Relaxed structures: IrPt2Ni5Si4

The amount of Ag in IrPt2Ni5Si4 was varied, by putting it in place of one Ni atom (next to 4 Ni, 3 Pt and 3 Si) in cells of 36 and 12 atoms. In each cell the atoms and the lattice relaxed.

Ag substituting for Ni (next to 4 Ni, 3 Pt and 3 Si) in IrPt2Ni5Si4 (P3m1), 6.67% Ag, relaxed in PBE (VASP):
{"group": "P31m", "cell": {"a": 6.819, "c": 11.512}, "sites": [["Ag", "1a", 0, 0, 0.2248], ["Ir", "1a", 0, 0, 0.4977], ["Ir", "2b", "1/3", "2/3", 0.5045], ["Ni", "1a", 0, 0, 0.9829], ["Ni", "2b", "1/3", "2/3", 0.2071], ["Ni", "2b", "1/3", "2/3", 0.9883], ["Ni", "3c", 0, 0.3195, 0.0968], ["Ni", "3c", 0, 0.3306, 0.6266], ["Ni", "3c", 0, 0.6684, 0.8782], ["Pt", "1a", 0, 0, 0.7512], ["Pt", "2b", "1/3", "2/3", 0.7551], ["Pt", "3c", 0, 0.6502, 0.3432], ["Si", "3c", 0, 0.3282, 0.4212], ["Si", "3c", 0, 0.3345, 0.899], ["Si", "3c", 0, 0.6464, 0.1228], ["Si", "3c", 0, 0.6639, 0.6567]]}

Ag substituting for Ni (next to 4 Ni, 3 Pt and 3 Si) in IrPt2Ni5Si4 (P3m1), 20% Ag, relaxed in PBE (VASP):
12
Lattice="3.9609 0 0 -1.9805 3.4303 0 0 0 11.6801" pbc="T T T"
Ni 0 0 0.175
Si 1.98 1.143 1.255
Ni 0 2.287 1.418
Pt 0 0 2.862
Si 0 2.287 3.999
Ni 1.98 1.143 4.305
Ir 0 0 5.738
Si 1.98 1.143 6.667
Pt 0 2.287 7.524
Ag 0 0 9.109
Ni 1.98 1.143 10.633
Si 0 2.287 10.557
